Relaxed structures: Sr2Pd3CuBi4

A uniaxial stress strained Sr2Pd3CuBi4 along [100]. Positive strain is tensile. The atoms and the rest of the lattice relaxed, so that the only stress is the imposed one.

Sr2Pd3CuBi4 (P-4m2), unstable to distortion according to a learned potential, relaxed in HISS:
{"group": "P-4m2", "cell": {"a": 4.757, "c": 11.131}, "sites": [["Bi", "1c", 0.5, 0.5, 0.5], ["Bi", "1d", 0, 0, 0.5], ["Bi", "2g", 0, 0.5, 0.8761], ["Cu", "1b", 0.5, 0.5, 0], ["Pd", "1a", 0, 0, 0], ["Pd", "2g", 0, 0.5, 0.6321], ["Sr", "2g", 0, 0.5, 0.2336]]}

Sr2Pd3CuBi4 (P-4m2), unstable to distortion according to a learned potential, relaxed in HSE06:
{"group": "P-4m2", "cell": {"a": 4.767, "c": 11.151}, "sites": [["Bi", "1c", 0.5, 0.5, 0.5], ["Bi", "1d", 0, 0, 0.5], ["Bi", "2g", 0, 0.5, 0.8753], ["Cu", "1b", 0.5, 0.5, 0], ["Pd", "1a", 0, 0, 0], ["Pd", "2g", 0, 0.5, 0.6318], ["Sr", "2g", 0, 0.5, 0.2346]]}

Sr2Pd3CuBi4 (P-4m2), -0.8% uniaxial strain along [100], relaxed in r2SCAN:
{"group": "Pmm2", "cell": {"a": 4.743, "b": 4.794, "c": 11.153}, "sites": [["Bi", "1a", 0, 0, 0.5021], ["Bi", "1b", 0, 0.5, 0.8752], ["Bi", "1c", 0.5, 0, 0.125], ["Bi", "1d", 0.5, 0.5, 0.4979], ["Cu", "1d", 0.5, 0.5, 0.0007], ["Pd", "1a", 0, 0, 0.999], ["Pd", "1b", 0, 0.5, 0.6319], ["Pd", "1c", 0.5, 0, 0.3683], ["Sr", "1b", 0, 0.5, 0.2355], ["Sr", "1c", 0.5, 0, 0.7646]]}

Sr2Pd3CuBi4 (P-4m2), -0.8% uniaxial strain along [100], relaxed in PBEsol:
{"group": "Pmm2", "cell": {"a": 4.691, "b": 4.746, "c": 11.101}, "sites": [["Bi", "1a", 0, 0, 0.5024], ["Bi", "1b", 0, 0.5, 0.8752], ["Bi", "1c", 0.5, 0, 0.125], ["Bi", "1d", 0.5, 0.5, 0.4976], ["Cu", "1d", 0.5, 0.5, 0.0008], ["Pd", "1a", 0, 0, 0.9988], ["Pd", "1b", 0, 0.5, 0.6332], ["Pd", "1c", 0.5, 0, 0.3669], ["Sr", "1b", 0, 0.5, 0.2354], ["Sr", "1c", 0.5, 0, 0.7646]]}

Sr2Pd3CuBi4 (P-4m2), -0.8% uniaxial strain along [100], relaxed in HISS:
{"group": "Pmm2", "cell": {"a": 4.719, "b": 4.766, "c": 11.183}, "sites": [["Bi", "1a", 0, 0, 0.502], ["Bi", "1b", 0, 0.5, 0.8758], ["Bi", "1c", 0.5, 0, 0.1245], ["Bi", "1d", 0.5, 0.5, 0.498], ["Cu", "1d", 0.5, 0.5, 0.0007], ["Pd", "1a", 0, 0, 0.999], ["Pd", "1b", 0, 0.5, 0.6329], ["Pd", "1c", 0.5, 0, 0.3672], ["Sr", "1b", 0, 0.5, 0.2335], ["Sr", "1c", 0.5, 0, 0.7664]]}

Sr2Pd3CuBi4 (P-4m2), -0.8% uniaxial strain along [100], relaxed in HSE06:
{"group": "Pmm2", "cell": {"a": 4.729, "b": 4.78, "c": 11.199}, "sites": [["Bi", "1a", 0, 0, 0.5023], ["Bi", "1b", 0, 0.5, 0.8751], ["Bi", "1c", 0.5, 0, 0.1251], ["Bi", "1d", 0.5, 0.5, 0.4976], ["Cu", "1d", 0.5, 0.5, 0.0008], ["Pd", "1a", 0, 0, 0.999], ["Pd", "1b", 0, 0.5, 0.6326], ["Pd", "1c", 0.5, 0, 0.3676], ["Sr", "1b", 0, 0.5, 0.2345], ["Sr", "1c", 0.5, 0, 0.7654]]}

Sr2Pd3CuBi4 (P-4m2), -1.6% uniaxial strain along [100], relaxed in r2SCAN:
{"group": "Pmm2", "cell": {"a": 4.705, "b": 4.801, "c": 11.207}, "sites": [["Bi", "1a", 0, 0, 0.5037], ["Bi", "1b", 0, 0.5, 0.8749], ["Bi", "1c", 0.5, 0, 0.1254], ["Bi", "1d", 0.5, 0.5, 0.4964], ["Cu", "1d", 0.5, 0.5, 0.0013], ["Pd", "1a", 0, 0, 0.998], ["Pd", "1b", 0, 0.5, 0.6327], ["Pd", "1c", 0.5, 0, 0.3675], ["Sr", "1b", 0, 0.5, 0.2356], ["Sr", "1c", 0.5, 0, 0.7645]]}

Sr2Pd3CuBi4 (P-4m2), -1.6% uniaxial strain along [100], relaxed in PBEsol:
{"group": "Pmm2", "cell": {"a": 4.653, "b": 4.755, "c": 11.147}, "sites": [["Bi", "1a", 0, 0, 0.504], ["Bi", "1b", 0, 0.5, 0.875], ["Bi", "1c", 0.5, 0, 0.1254], ["Bi", "1d", 0.5, 0.5, 0.4961], ["Cu", "1d", 0.5, 0.5, 0.0016], ["Pd", "1a", 0, 0, 0.9978], ["Pd", "1b", 0, 0.5, 0.634], ["Pd", "1c", 0.5, 0, 0.3662], ["Sr", "1b", 0, 0.5, 0.2355], ["Sr", "1c", 0.5, 0, 0.7645]]}

Sr2Pd3CuBi4 (P-4m2), -1.6% uniaxial strain along [100], relaxed in HISS:
{"group": "Pmm2", "cell": {"a": 4.681, "b": 4.767, "c": 11.254}, "sites": [["Bi", "1a", 0, 0, 0.5032], ["Bi", "1b", 0, 0.5, 0.8752], ["Bi", "1c", 0.5, 0, 0.1252], ["Bi", "1d", 0.5, 0.5, 0.4967], ["Cu", "1d", 0.5, 0.5, 0.0013], ["Pd", "1a", 0, 0, 0.9982], ["Pd", "1b", 0, 0.5, 0.6339], ["Pd", "1c", 0.5, 0, 0.3664], ["Sr", "1b", 0, 0.5, 0.2337], ["Sr", "1c", 0.5, 0, 0.7663]]}

Sr2Pd3CuBi4 (P-4m2), -1.6% uniaxial strain along [100], relaxed in HSE06:
{"group": "Pmm2", "cell": {"a": 4.691, "b": 4.782, "c": 11.265}, "sites": [["Bi", "1a", 0, 0, 0.5037], ["Bi", "1b", 0, 0.5, 0.8747], ["Bi", "1c", 0.5, 0, 0.1257], ["Bi", "1d", 0.5, 0.5, 0.4963], ["Cu", "1d", 0.5, 0.5, 0.0014], ["Pd", "1a", 0, 0, 0.9981], ["Pd", "1b", 0, 0.5, 0.6336], ["Pd", "1c", 0.5, 0, 0.3667], ["Sr", "1b", 0, 0.5, 0.2347], ["Sr", "1c", 0.5, 0, 0.7653]]}

Sr2Pd3CuBi4 (P-4m2), -2.4% uniaxial strain along [100], relaxed in r2SCAN:
{"group": "Pmm2", "cell": {"a": 4.667, "b": 4.805, "c": 11.264}, "sites": [["Bi", "1a", 0, 0, 0.5048], ["Bi", "1b", 0, 0.5, 0.8746], ["Bi", "1c", 0.5, 0, 0.1258], ["Bi", "1d", 0.5, 0.5, 0.4953], ["Cu", "1d", 0.5, 0.5, 0.0018], ["Pd", "1a", 0, 0, 0.9971], ["Pd", "1b", 0, 0.5, 0.6337], ["Pd", "1c", 0.5, 0, 0.3666], ["Sr", "1b", 0, 0.5, 0.2359], ["Sr", "1c", 0.5, 0, 0.7643]]}

Sr2Pd3CuBi4 (P-4m2), -2.4% uniaxial strain along [100], relaxed in PBEsol:
{"group": "Pmm2", "cell": {"a": 4.615, "b": 4.762, "c": 11.194}, "sites": [["Bi", "1a", 0, 0, 0.5053], ["Bi", "1b", 0, 0.5, 0.8747], ["Bi", "1c", 0.5, 0, 0.1257], ["Bi", "1d", 0.5, 0.5, 0.4949], ["Cu", "1d", 0.5, 0.5, 0.0023], ["Pd", "1a", 0, 0, 0.9968], ["Pd", "1b", 0, 0.5, 0.6348], ["Pd", "1c", 0.5, 0, 0.3655], ["Sr", "1b", 0, 0.5, 0.2357], ["Sr", "1c", 0.5, 0, 0.7644]]}

Sr2Pd3CuBi4 (P-4m2), -2.4% uniaxial strain along [100], relaxed in HISS:
{"group": "Pmm2", "cell": {"a": 4.643, "b": 4.763, "c": 11.331}, "sites": [["Bi", "1a", 0, 0, 0.504], ["Bi", "1b", 0, 0.5, 0.8745], ["Bi", "1c", 0.5, 0, 0.1258], ["Bi", "1d", 0.5, 0.5, 0.4959], ["Cu", "1d", 0.5, 0.5, 0.0017], ["Pd", "1a", 0, 0, 0.9975], ["Pd", "1b", 0, 0.5, 0.6348], ["Pd", "1c", 0.5, 0, 0.3654], ["Sr", "1b", 0, 0.5, 0.2341], ["Sr", "1c", 0.5, 0, 0.7661]]}

Sr2Pd3CuBi4 (P-4m2), -2.4% uniaxial strain along [100], relaxed in HSE06:
{"group": "Pmm2", "cell": {"a": 4.653, "b": 4.783, "c": 11.327}, "sites": [["Bi", "1a", 0, 0, 0.5046], ["Bi", "1b", 0, 0.5, 0.8742], ["Bi", "1c", 0.5, 0, 0.1261], ["Bi", "1d", 0.5, 0.5, 0.4954], ["Cu", "1d", 0.5, 0.5, 0.0019], ["Pd", "1a", 0, 0, 0.9973], ["Pd", "1b", 0, 0.5, 0.6344], ["Pd", "1c", 0.5, 0, 0.3658], ["Sr", "1b", 0, 0.5, 0.2352], ["Sr", "1c", 0.5, 0, 0.7651]]}

Sr2Pd3CuBi4 (P-4m2), -2.4% uniaxial strain along [100], other dimensions held, relaxed in r2SCAN:
{"group": "Pmm2", "cell": {"a": 4.667, "b": 4.782, "c": 11.109}, "sites": [["Bi", "1a", 0, 0, 0.5042], ["Bi", "1b", 0, 0.5, 0.8751], ["Bi", "1c", 0.5, 0, 0.1253], ["Bi", "1d", 0.5, 0.5, 0.4959], ["Cu", "1d", 0.5, 0.5, 0.0017], ["Pd", "1a", 0, 0, 0.9975], ["Pd", "1b", 0, 0.5, 0.6331], ["Pd", "1c", 0.5, 0, 0.3672], ["Sr", "1b", 0, 0.5, 0.2361], ["Sr", "1c", 0.5, 0, 0.7639]]}

Sr2Pd3CuBi4 (P-4m2), -2.4% uniaxial strain along [100], other dimensions held, relaxed in PBEsol:
{"group": "Pmm2", "cell": {"a": 4.615, "b": 4.729, "c": 11.066}, "sites": [["Bi", "1a", 0, 0, 0.5044], ["Bi", "1b", 0, 0.5, 0.875], ["Bi", "1c", 0.5, 0, 0.1254], ["Bi", "1d", 0.5, 0.5, 0.4957], ["Cu", "1d", 0.5, 0.5, 0.0019], ["Pd", "1a", 0, 0, 0.9974], ["Pd", "1b", 0, 0.5, 0.6344], ["Pd", "1c", 0.5, 0, 0.3658], ["Sr", "1b", 0, 0.5, 0.2361], ["Sr", "1c", 0.5, 0, 0.7639]]}

Sr2Pd3CuBi4 (P-4m2), -2.4% uniaxial strain along [100], other dimensions held, relaxed in HISS:
{"group": "Pmm2", "cell": {"a": 4.643, "b": 4.757, "c": 11.131}, "sites": [["Bi", "1a", 0, 0, 0.504], ["Bi", "1b", 0, 0.5, 0.8756], ["Bi", "1c", 0.5, 0, 0.1249], ["Bi", "1d", 0.5, 0.5, 0.4961], ["Cu", "1d", 0.5, 0.5, 0.0019], ["Pd", "1a", 0, 0, 0.9975], ["Pd", "1b", 0, 0.5, 0.634], ["Pd", "1c", 0.5, 0, 0.3662], ["Sr", "1b", 0, 0.5, 0.2344], ["Sr", "1c", 0.5, 0, 0.7655]]}

Sr2Pd3CuBi4 (P-4m2), -2.4% uniaxial strain along [100], other dimensions held, relaxed in HSE06:
{"group": "Pmm2", "cell": {"a": 4.653, "b": 4.767, "c": 11.15}, "sites": [["Bi", "1a", 0, 0, 0.5042], ["Bi", "1b", 0, 0.5, 0.875], ["Bi", "1c", 0.5, 0, 0.1254], ["Bi", "1d", 0.5, 0.5, 0.4958], ["Cu", "1d", 0.5, 0.5, 0.0019], ["Pd", "1a", 0, 0, 0.9975], ["Pd", "1b", 0, 0.5, 0.6337], ["Pd", "1c", 0.5, 0, 0.3665], ["Sr", "1b", 0, 0.5, 0.2354], ["Sr", "1c", 0.5, 0, 0.7646]]}
